Relaxed structures: RuCo2

The outermost plane of Co on both faces of a (100) film of RuCo2 was replaced by Al, Rh or Ir. The film has 12 atoms in its cell. They relaxed, at the in-plane lattice that an earlier step gave it.

A (100) film of RuCo2, about 9 Å thick ({10-12} on the underlying hexagonal axes), spin-polarized, relaxed in PBEsol (VASP):
12
Lattice="2.5808 0 0 0 5.9136 0 0 0 20.9047" pbc="T T F"
Co 1.29 4.407 6.674
Ru 1.29 1.915 6.991
Co 0 0.004 7.968
Co 0 3.572 8.461
Ru 1.29 1.669 9.443
Co 1.29 5.064 9.955
Co 0 3.25 10.949
Ru 0 0.731 11.461
Co 1.29 4.741 12.443
Co 1.29 2.396 12.936
Ru 0 0.485 13.913
Co 0 3.907 14.23

A (100) film of RuCo2, about 9 Å thick ({10-12} on the underlying hexagonal axes), with Al for the outermost Co, spin-polarized, relaxed in PBEsol (VASP):
12
Lattice="2.5808 0 0 0 5.9136 0 0 0 20.604" pbc="T T F"
Al 1.29 4.458 6.448
Ru 1.29 1.971 6.809
Co 0 0.06 7.792
Co 0 3.531 8.4
Ru 1.29 1.624 9.281
Co 1.29 5.074 9.751
Co 0 3.24 10.853
Ru 0 0.776 11.323
Co 1.29 4.783 12.204
Co 1.29 2.34 12.812
Ru 0 0.429 13.795
Al 0 3.856 14.156

A (100) film of RuCo2, about 9 Å thick ({10-12} on the underlying hexagonal axes), with Rh for the outermost Co, spin-polarized, relaxed in PBEsol (VASP):
12
Lattice="2.5808 0 0 0 5.9136 0 0 0 20.604" pbc="T T F"
Rh 1.29 4.419 6.337
Ru 1.29 1.912 6.829
Co 0 0.008 7.829
Co 0 3.569 8.302
Ru 1.29 1.661 9.286
Co 1.29 5.056 9.808
Co 0 3.258 10.796
Ru 0 0.74 11.318
Co 1.29 4.745 12.302
Co 1.29 2.392 12.775
Ru 0 0.488 13.775
Rh 0 3.895 14.267

A (100) film of RuCo2, about 9 Å thick ({10-12} on the underlying hexagonal axes), with Ir for the outermost Co, spin-polarized, relaxed in PBEsol (VASP):
12
Lattice="2.5808 0 0 0 5.9136 0 0 0 20.604" pbc="T T F"
Ir 1.29 4.407 6.356
Ru 1.29 1.92 6.801
Co 0 0.019 7.809
Co 0 3.561 8.321
Ru 1.29 1.648 9.283
Co 1.29 5.054 9.812
Co 0 3.26 10.792
Ru 0 0.752 11.321
Co 1.29 4.753 12.283
Co 1.29 2.381 12.795
Ru 0 0.48 13.802
Ir 0 3.907 14.248
